Crystal record: Mo2Nb4C3N3 (P3m1)

Mo2Nb4C3N3 was built from Ta2Nb4C3N3 (P3m1; itself made from NbN by substitution) by replacing Ta by Mo.

How was it computed?
Structure relaxed by PBE in the program GPAW. Relaxed separately: the machine-learned potential MACE-MPA-0 and LDA (VASP).

Computing times, on virtual CPUs of a shared server
Method | k-points | One run
PBE (GPAW) | 11×11×2 | 2.1 min on 8 CPUs
LDA (VASP) | 11×11×2 | not given
r2SCAN (VASP) | 11×11×2 | not given
MACE-MPA-0 | n/a | under 1 s on 1 CPU
One run is the wall time to compute the 12-atom cell from scratch, at fixed geometry with those k-points, plus any analysis of its bands, orbitals and charges, which differs between methods.

The density of states is a broadened average over interpolated bands, and can be 20% or more from the value at the Fermi level itself. The formation energy's elemental references include diamond-cubic C.

Where are the atoms?
The crystal is trigonal (P3m1). Its primitive cell in extended XYZ format, in Å:
12
Lattice="2.986 0 0 -1.493 2.586 0 0 0 16.5005" pbc="T T T"
C 0 0 16.494
C 0 0 8.192
C 0 0 11.055
N 0 0 2.784
N 0 0 5.524
N 0 0 13.698
Nb 1.493 0.862 4.13
Nb 0 1.724 1.341
Nb 1.493 0.862 9.624
Nb 1.493 0.862 15.158
Mo 0 1.724 6.909
Mo 0 1.724 12.344

What is known of its stability?
At 0 K, MACE-MPA-0 finds it unstable, with imaginary vibration at the zone centre (down to 29i cm⁻¹).

What does the calculation predict?
Property | Method and value
Formation energy (eV/atom) | PBE gives −0.646, MACE-MPA-0 gives −0.544, LDA gives −0.796
Volume per atom (Å³) | PBE gives 10.62, MACE-MPA-0 gives 10.81, LDA gives 10.38
Density of states within 0.4 eV of E_F (states/eV per atom) | PBE gives 0.34, LDA gives 0.33

It has no band gap in PBE, and the states at the Fermi level are mainly Nb d and Mo d.